Hexagonal Li6FePb2 from first principles

This crystal was built from Li6CoBi2 (P-62m; itself made from Hf6CoBi2 by substitution) by replacing Bi by Pb, then replacing Co by Fe.

Method
The geometry is from PBEsol (VASP, 520 eV cutoff) under symmetry constraints. Values from the machine-learned potential MACE-MPA-0 follow a separate relaxation.

Computing times, on virtual CPUs of a shared server
Method | k-points | Work | Runs | Total CPU time
PBEsol (VASP) | 4×4×10 | 4 cells of 9 atoms, relaxed | 40 | 1.9 h
MACE-MPA-0 | n/a | 4 cells of 9 atoms, relaxed, some with phonons and elastic constants | 96 | 0.7 min
This crystal was computed as one of a series. A total includes any relaxation, mostly from another method's geometry, and further runs for band edges, spin states, other properties or references, whose cells and meshes can differ.

A machine-learned potential finds that this structure, once disturbed, distorts and gains at least 47 meV per atom. Bulk Li6FePb2 was computed with parallel spins. At its relaxed geometry under PBEsol, one antiparallel start ends about 80 meV per magnetic atom higher, and no other order was tried.

Structure
The crystal is hexagonal (P-62m). Its primitive cell in extended XYZ format, in Å:
9
Lattice="8.1418 0 0 -4.0709 7.051 0 0 0 2.9197" pbc="T T T"
Li 5.33 0 1.46
Li 1.406 2.435 1.46
Li -2.665 4.616 1.46
Li 2.361 0 0
Li 2.891 5.007 0
Li -1.18 2.044 0
Fe 0 0 1.46
Pb 0 4.701 0
Pb 4.071 2.35 0

Properties
Method | Formation energy (eV/atom) | Spin moment per atom (μB) | Volume per atom (Å³) | Bulk modulus (GPa)
PBEsol | 0.055 | 0.27 | 18.62 | n/a
MACE-MPA-0 | 0.020 | n/a | 19.52 | 25

It has no band gap in PBEsol, and the states at the Fermi level are mainly Fe d. Local-orbital PBE in the program CP2K has no result, as it didn't converge within the allowed steps.

Stability
At 0 K, MACE-MPA-0 finds it unstable, with imaginary vibration at the zone centre (down to 31i cm⁻¹). In PBEsol it is unstable against its elements.